WMoC (P21212)

The starting structure is that of Mo2C (Pbcn), with half of the Mo replaced by W in one ordered arrangement.

Method
Structure relaxed by PBE in the program VASP. Relaxed separately: the machine-learned potential PET-OMat-S.

Computing times, on virtual CPUs of a shared server
Method | k-points | One run
PBE (VASP) | 7×7×6 | 5.2 min on 2 CPUs
PET-OMat-S | n/a | under 1 s on 1 CPU
One run is the wall time to compute the 12-atom cell from scratch, at fixed geometry with those k-points, plus any analysis of its bands, orbitals and charges, which differs between methods.

The density of states is a broadened average over interpolated bands, and can be 20% or more from the value at the Fermi level itself. The formation energy's elemental references include diamond-cubic C.

Properties
Formation energy (eV/atom): PBE gives −0.133, PET-OMat-S gives −0.124
Volume per atom (Å³): PBE gives 12.59, PET-OMat-S gives 12.58
Bulk modulus (GPa): PET-OMat-S gives 307
Density of states within 0.4 eV of E_F (states/eV per atom): PBE gives 0.53

It has no band gap in PBE, and the states at the Fermi level are mainly Mo d and W d.

Stability
At 0 K, PET-OMat-S finds no imaginary vibration in a supercell of 48 atoms.

Structure
The crystal is orthorhombic (P21212). Its primitive cell in POSCAR format:
WMoC
1.0
4.7471 0 0
0 5.227 0
0 0 6.0867
C Mo W
4 4 4
Direct
0.5 0 0.8712
0 0.5 0.1288
0.5 0.5 0.6269
0 0 0.3731
0.7571 0.1692 0.6267
0.2571 0.3308 0.3733
0.7429 0.6692 0.3733
0.2429 0.8308 0.6267
0.7513 0.67 0.8736
0.2513 0.83 0.1264
0.7487 0.17 0.1264
0.2487 0.33 0.8736